Monoclinic SrPtP2 from first principles

This crystal was modelled from SrPtAs2 (P2/m) by replacing As by P.

Method
Structure relaxed by PBEsol in our DFT code. Relaxed separately: the hybrid HSE06 (our DFT code), the machine-learned potential PET-OMAD-S and r2SCAN (our DFT code).

Computing times, on virtual CPUs of a shared AMD EPYC server
Method | k-points | One run
PBEsol (our DFT code) | 7×9×7 | 40 s on 1 CPU
r2SCAN (our DFT code) | 7×9×7 | 32 s on 1 CPU
OFR2 (VASP) | 7×9×7 | not given
HSE06 (our DFT code) | 6×7×6 | 48 s on 2 CPUs
HISS (our DFT code) | 6×7×6 | 67 s on 2 CPUs
RPA@r2SCAN (VASP) | n/a | not given
PET-OMAD-S | n/a | under 1 s on 1 CPU
One run is the wall time to compute the 4-atom cell from scratch, at fixed geometry with those k-points, plus any analysis of its bands, orbitals and charges, which differs between methods. The RPA's time for a cell covers about twenty starts of its program, on the primitive cell and several k-meshes, which count as one run.

The formation energy's elemental references include orthorhombic P. HSE06 tends to make a metal's bands too wide and its moments too large, so a GGA is often nearer to measurement. The density of states is a broadened average over interpolated bands, and can be 20% or more from the value at the Fermi level itself.

Structure
{"space_group": "P2/m (No. 10)", "abc_angstrom": [4.501, 3.894, 4.851], "angles": [90, 96.42, 90], "sites": [["P", "2n", 0.234, 0.5, 0.6104], ["Sr", "1a", 0, 0, 0], ["Pt", "1g", 0.5, 0, 0.5]]}

Properties
Property | PBEsol | HSE06 | PET-OMAD-S | r2SCAN
Formation energy (eV/atom) | −0.936 | −1.039 | −0.938 | −1.038
Volume per atom (Å³) | 21.12 | 21.70 | 21.40 | 21.72
Bulk modulus (GPa) | 79 | 78 | 76 | 79
Density of states at E_F (states/eV per atom) | 0.10 | 0.07 | n/a | 0.09
Shear modulus (GPa) | 40 | 42 | 36 | 41
Debye temperature from elasticity (K) | 293 | 300 | 276 | 296
Highest phonon at Γ (cm⁻¹) | 393 | 425 | 409 | 398

It has no band gap in PBEsol. It has none in HSE06 or HISS either.

Stability
At 0 K, PBEsol finds no imaginary vibration at the zone centre. The RPA's numerical error is about 5 meV per atom in a crystal with a clear gap and 15 in one without, or at times three times that, so it doesn't resolve smaller differences. In RPA@r2SCAN (VASP), at the PBEsol geometry and so with some strain energy, this crystal's formation energy from the elements is −0.936 eV/atom.